FeNiTlS2 (I-4m2)

The starting structure is that of Ni2TlS2 (I4/mmm), with half of the Ni replaced by Fe in one ordered arrangement.

How was it computed?
The geometry is from PBEsol (Quantum ESPRESSO, 45 Ry cutoff) under symmetry constraints. Values from the machine-learned potential SevenNet-0 follow a separate relaxation.

Computing times, on virtual CPUs of a shared server
Method | k-points | One run
PBEsol (Quantum ESPRESSO) | 10×10×10 | 1.7 min on 8 CPUs
SevenNet-0 | n/a | under 1 s on 1 CPU
One run is the wall time to compute the 5-atom cell from scratch, at fixed geometry with those k-points, plus any analysis of its bands, orbitals and charges, which differs between methods.

The density of states is a broadened average over interpolated bands, and can be 20% or more from the value at the Fermi level itself. The formation energy's elemental references include the S8 molecule. Bulk FeNiTlS2 was computed with parallel spins. At its relaxed geometry under PBEsol, the lower of two antiparallel starts ends about 185 meV per magnetic atom lower, so the moment, gap and stability given are not the ground state's.

Where are the atoms?
The crystal is tetragonal (I-4m2). Its primitive cell in JSON:
{"lattice_angstrom": [[0.0, -3.6834, 0.0], [-3.6834, 0.0, 0.0], [1.8417, -1.8417, -6.3776]], "species": ["S", "S", "Fe", "Ni", "Tl"], "fractional": [[0.3455, 0.6545, 0.3091], [0.6545, 0.3455, 0.6909], [0.75, 0.75, 0.5], [0.25, 0.25, 0.5], [0.0, 0.0, 0.0]]}

What is known of its stability?
At 0 K, SevenNet-0 finds a vibration that is very soft or unstable.

What does the calculation predict?
Formation energy (eV/atom): PBEsol gives −0.408, SevenNet-0 gives −0.361
Spin moment per atom (μB): PBEsol gives 0.42
Volume per atom (Å³): PBEsol gives 17.31, SevenNet-0 gives 18.85
Bulk modulus (GPa): SevenNet-0 gives 37
Density of states at E_F (states/eV per atom): PBEsol gives 0.57

It has no band gap in PBEsol, and the states at the Fermi level are mainly Fe d and Ni d.